Relaxed structures: CuGaSe2

The amount of Cd in CuGaSe2 was varied, by putting it in place of one Cu atom in cells of 40 and 16 atoms. In each cell the atoms and the lattice relaxed.

CuGaSe2 (I-42d), relaxed in r2SCAN+SOC:
{"group": "I-42d", "cell": {"a": 5.608, "c": 11.1}, "sites": [["Cu", "4a", 0, 0, 0], ["Ga", "4b", 0, 0, 0.5], ["Se", "8d", 0.2463, 0.75, 0.125]]}

Cd substituting for Cu in CuGaSe2 (I-42d), 10% Cd, relaxed in r2SCAN:
{"group": "I-4", "cell": {"a": 12.642, "c": 11.232}, "sites": [["Cd", "2d", 0, 0.5, 0.75], ["Cu", "2a", 0, 0, 0], ["Cu", "8g", 0.0988, 0.7039, 0.4956], ["Cu", "8g", 0.1009, 0.2003, 0.2501], ["Ga", "2b", 0, 0, 0.5], ["Ga", "2c", 0, 0.5, 0.25], ["Ga", "8g", 0.0994, 0.1952, 0.7471], ["Ga", "8g", 0.1036, 0.7022, 0.0053], ["Se", "8g", 0.0463, 0.8522, 0.1266], ["Se", "8g", 0.0488, 0.3483, 0.3733], ["Se", "8g", 0.053, 0.8491, 0.6242], ["Se", "8g", 0.0549, 0.3394, 0.886], ["Se", "8g", 0.2493, 0.2506, 0.1262]]}

Cd substituting for Cu in CuGaSe2 (I-42d), 10% Cd, relaxed in PBEsol:
{"group": "I-4", "cell": {"a": 12.553, "c": 11.192}, "sites": [["Cd", "2d", 0, 0.5, 0.75], ["Cu", "2a", 0, 0, 0], ["Cu", "8g", 0.099, 0.7038, 0.4955], ["Cu", "8g", 0.1009, 0.2002, 0.25], ["Ga", "2b", 0, 0, 0.5], ["Ga", "2c", 0, 0.5, 0.25], ["Ga", "8g", 0.0993, 0.1951, 0.7469], ["Ga", "8g", 0.1037, 0.7022, 0.0054], ["Se", "8g", 0.0443, 0.8533, 0.1265], ["Se", "8g", 0.0479, 0.3463, 0.3732], ["Se", "8g", 0.055, 0.8483, 0.624], ["Se", "8g", 0.0561, 0.3406, 0.8864], ["Se", "8g", 0.2475, 0.2514, 0.1264]]}

Cd substituting for Cu in CuGaSe2 (I-42d), 25% Cd, relaxed in r2SCAN:
16
Lattice="-2.8576 -2.8579 -5.6926 -2.8576 -2.8579 5.6926 -5.7336 5.7341 0" pbc="T T T"
Se -4.358 -1.513 -4.398
Se -7.206 1.459 -4.238
Ga -5.72 -2.853 -2.799
Cu -8.587 0.014 -2.84
Cd -2.862 0.005 -2.843
Se -7.161 -1.362 -1.442
Se -10.012 1.39 -1.442
Se -4.415 1.507 -1.323
Se -7.043 4.236 -1.323
Ga -8.602 -2.754 0
Cu -11.371 0.028 0.009
Cu -5.802 0 0.009
Ga -8.571 2.781 0
Se -4.224 -1.335 1.295
Se -7.11 1.426 1.454
Ga -8.587 0.014 2.804

Cd substituting for Cu in CuGaSe2 (I-42d), 25% Cd, relaxed in PBEsol:
16
Lattice="-2.8381 -2.8386 -5.6693 -2.8381 -2.8386 5.6693 -5.6916 5.6926 0" pbc="T T T"
Se -4.309 -1.512 -4.382
Se -7.179 1.443 -4.222
Ga -5.68 -2.835 -2.783
Cu -8.526 0.012 -2.832
Cd -2.842 0.004 -2.832
Se -7.112 -1.33 -1.436
Se -9.94 1.353 -1.436
Se -4.388 1.477 -1.312
Se -6.988 4.223 -1.312
Ga -8.541 -2.739 0
Cu -11.29 0.022 0.008
Cu -5.761 0.001 0.008
Ga -8.511 2.762 0
Se -4.213 -1.319 1.287
Se -7.035 1.419 1.447
Ga -8.526 0.012 2.788

Cd substituting for Cu in CuGaSe2 (I-42d), 25% Cd, relaxed in r2SCAN+SOC:
16
Lattice="-2.8575 -2.8578 -5.6935 -2.8575 -2.8578 5.6935 -5.7335 5.7339 0" pbc="T T T"
Se -4.359 -1.514 -4.398
Se -7.206 1.459 -4.239
Ga -5.72 -2.853 -2.797
Cu -8.586 0.014 -2.84
Cd -2.862 0.005 -2.845
Se -7.161 -1.36 -1.441
Se -10.012 1.388 -1.441
Se -4.414 1.508 -1.325
Se -7.044 4.235 -1.325
Ga -8.601 -2.752 -0.001
Cu -11.372 0.027 0.01
Cu -5.801 0 0.01
Ga -8.572 2.78 -0.001
Se -4.223 -1.335 1.295
Se -7.109 1.426 1.454
Ga -8.586 0.014 2.803

Cd substituting for Cu in CuGaSe2 (I-42d), 25% Cd, relaxed in HSE06:
16
Lattice="-2.875 -2.8747 -5.7035 -2.875 -2.8747 5.7035 -5.7728 5.7722 0" pbc="T T T"
Se -4.4 -1.508 -4.391
Se -7.222 1.474 -4.252
Ga -5.756 -2.869 -2.808
Cu -8.642 0.017 -2.845
Cd -2.881 0.006 -2.842
Se -7.203 -1.407 -1.446
Se -10.081 1.441 -1.446
Se -4.434 1.53 -1.337
Se -7.1 4.253 -1.337
Ga -8.656 -2.775 0
Cu -11.447 0.036 0.011
Cu -5.837 -0.002 0.011
Ga -8.628 2.809 0
Se -4.237 -1.356 1.312
Se -7.188 1.435 1.452
Ga -8.642 0.017 2.809
